Relaxed structures: W3MoS8

Biaxial strain was applied to W3MoS8 in the (0001) plane. Positive strain is tensile. The atoms and the rest of the lattice relaxed, so that the only stress is the imposed one.

W3MoS8 (P-6m2), -1.2% biaxial strain in the (0001) plane, relaxed in PBE+D3(BJ) (VASP):
{"group": "P-6m2", "cell": {"a": 3.114, "c": 24.327}, "sites": [["Mo", "1b", 0, 0, 0.5], ["S", "2g", 0, 0, 0.185], ["S", "2g", 0, 0, 0.3156], ["S", "2h", "1/3", "2/3", 0.0653], ["S", "2h", "1/3", "2/3", 0.4352], ["W", "1a", 0, 0, 0], ["W", "2h", "1/3", "2/3", 0.2503]]}

W3MoS8 (P-6m2), +1.2% biaxial strain in the (0001) plane, relaxed in PBE+D3(BJ) (VASP):
{"group": "P-6m2", "cell": {"a": 3.19, "c": 24.133}, "sites": [["Mo", "1b", 0, 0, 0.5], ["S", "2g", 0, 0, 0.1856], ["S", "2g", 0, 0, 0.315], ["S", "2h", "1/3", "2/3", 0.0647], ["S", "2h", "1/3", "2/3", 0.4357], ["W", "1a", 0, 0, 0], ["W", "2h", "1/3", "2/3", 0.2503]]}

W3MoS8 (P-6m2), +2.4% biaxial strain in the (0001) plane, relaxed in PBE+D3(BJ) (VASP):
{"group": "P-6m2", "cell": {"a": 3.228, "c": 24.044}, "sites": [["Mo", "1b", 0, 0, 0.5], ["S", "2g", 0, 0, 0.1859], ["S", "2g", 0, 0, 0.3148], ["S", "2h", "1/3", "2/3", 0.0644], ["S", "2h", "1/3", "2/3", 0.436], ["W", "1a", 0, 0, 0], ["W", "2h", "1/3", "2/3", 0.2503]]}

W3MoS8 (P-6m2), +2.4% biaxial strain in the (0001) plane, other dimensions held, relaxed in PBE+D3(BJ) (VASP):
{"group": "P-6m2", "cell": {"a": 3.228, "c": 24.229}, "sites": [["Mo", "1b", 0, 0, 0.5], ["S", "2g", 0, 0, 0.1863], ["S", "2g", 0, 0, 0.3143], ["S", "2h", "1/3", "2/3", 0.064], ["S", "2h", "1/3", "2/3", 0.4364], ["W", "1a", 0, 0, 0], ["W", "2h", "1/3", "2/3", 0.2503]]}
